Crystal record: PdPt2Ni5 (Cmmm)

PdPt2Ni5 was modelled from Pt3Ni5 (Cmmm) by replacing 33.3% of the Pt by Pd in an ordered pattern.

The geometry is from PBEsol (VASP, 450 eV cutoff) under symmetry constraints. Single-point runs followed with r2SCAN (VASP). Values from the machine-learned potential MACE-MPA-0 follow a separate relaxation.

Computing times, on virtual CPUs of a shared Intel Xeon server
Method | k-points | One run
PBEsol (VASP) | 7×7×10 | not given
r2SCAN (VASP) | 7×7×10 | not given
MACE-MPA-0 | n/a | under 1 s on 1 CPU
PBEsol+DMFT (w2dynamics) | 12×8×8 | 24 min on 16 CPUs
One run is the wall time to compute the 8-atom cell from scratch, at fixed geometry with those k-points, plus any analysis of its bands, orbitals and charges, which differs between methods. DMFT's k-points and times are for primitive cells, which can have fewer atoms, and one run covers its bands and all the iterations of its loop.

The density of states is a broadened average over interpolated bands, and can be 20% or more from the value at the Fermi level itself. Bulk PdPt2Ni5 was computed with parallel spins. At its relaxed geometry under PBEsol, one antiparallel start ends about 40 meV per magnetic atom higher, and no other order was tried.

The crystal is orthorhombic (Cmmm). Its primitive cell in extended XYZ format, in Å:
8
Lattice="3.598 -3.6874 0 3.598 3.6874 0 0 0 3.676" pbc="T T T"
Ni 0 0 0
Ni 1.799 1.844 0
Ni 1.799 -1.844 0
Ni 1.797 0 1.838
Ni 5.399 0 1.838
Pd 3.598 0 0
Pt 3.598 -1.919 1.838
Pt 3.598 1.919 1.838

Formation energy (eV/atom): PBEsol gives −0.040, MACE-MPA-0 gives −0.043
Spin moment per atom (μB): PBEsol gives 0.53, r2SCAN gives 0.65
Volume per atom (Å³): PBEsol gives 12.19, MACE-MPA-0 gives 12.80
Bulk modulus (GPa): MACE-MPA-0 gives 205
Density of states within 0.4 eV of E_F (states/eV per atom): PBEsol gives 1.54, r2SCAN gives 1.14

It has no band gap in PBEsol, and the states at the Fermi level are mainly Ni d. Dynamical mean-field theory (PBEsol+DMFT in w2dynamics; U = 8.5 eV and J = 0.93 eV on Ni d; U = 5.1 eV and J = 0.7 eV on Pd d) describes the paramagnet at 600 K. Such results depend on U and J. The paramagnet is a Fermi liquid. It has a mass enhancement of 2.0 and no large unscreened d moment.

At 0 K, MACE-MPA-0 finds no imaginary vibration in a supercell of 64 atoms. Its PBEsol energy of mixing from Pt3Ni5 and Pd3Ni5 in the Cmmm structure is −9 meV/atom.